Relaxed structures: ZrSi2C3

In ZrSi2C3, a fraction x of the Zr atoms was replaced by Hf. Every composition used one cell of 12 atoms with 2 of these sites, and the atoms and the lattice relaxed.

ZrSi2C3 (Cm), relaxed in HSE06 (VASP):
{"group": "Cm", "cell": {"a": 5.568, "b": 9.909, "c": 3.205, "beta": 125.14}, "sites": [["C", "2a", 0.0584, 0, 0.0585], ["C", "4b", 0.4754, 0.1862, 0.9754], ["Si", "4b", 0.2477, 0.1718, 0.2477], ["Zr", "2a", 0.2453, 0.5, 0.2454]]}

ZrSi2C3 (started in Cm), relaxed in PBEsol (GPAW):
{"group": "Imm2", "cell": {"a": 3.206, "b": 9.944, "c": 4.542}, "sites": [["C", "2a", 0, 0, 0.9435], ["C", "4d", 0, 0.3145, 0.0232], ["Si", "4d", 0, 0.1714, 0.7518], ["Zr", "2b", 0, 0.5, 0.7565]]}

ZrSi2C3 (started in Cm), relaxed in r2SCAN (VASP):
{"group": "Imm2", "cell": {"a": 3.211, "b": 9.924, "c": 4.57}, "sites": [["C", "2a", 0, 0, 0.9406], ["C", "4d", 0, 0.3135, 0.025], ["Si", "4d", 0, 0.1717, 0.7523], ["Zr", "2b", 0, 0.5, 0.7548]]}

HfZrSi4C6 (Cm), relaxed in PBEsol (GPAW):
{"group": "Cm", "cell": {"a": 5.559, "b": 9.92, "c": 5.562, "beta": 109.57}, "sites": [["C", "2a", 0.0268, 0, 0.972], ["C", "2a", 0.0277, 0.5, 0.4731], ["C", "4b", 0.4881, 0.3144, 0.5116], ["C", "4b", 0.4896, 0.1843, 0.0112], ["Hf", "2a", 0.122, 0.5, 0.8778], ["Si", "4b", 0.1239, 0.3289, 0.376], ["Si", "4b", 0.1244, 0.1713, 0.8758], ["Zr", "2a", 0.1215, 0, 0.3781]]}

HfSi2C3 (started in Imm2), relaxed in PBEsol (GPAW) (doubtful: two programs disagree under PBEsol):
{"group": "Cm", "cell": {"a": 5.561, "b": 9.898, "c": 3.206, "beta": 125.19}, "sites": [["C", "2a", 0.4473, 0.5, 0.9471], ["C", "4b", 0.0217, 0.3157, 0.0219], ["Hf", "2a", 0.2558, 0, 0.7555], ["Si", "4b", 0.2517, 0.329, 0.7518]]}
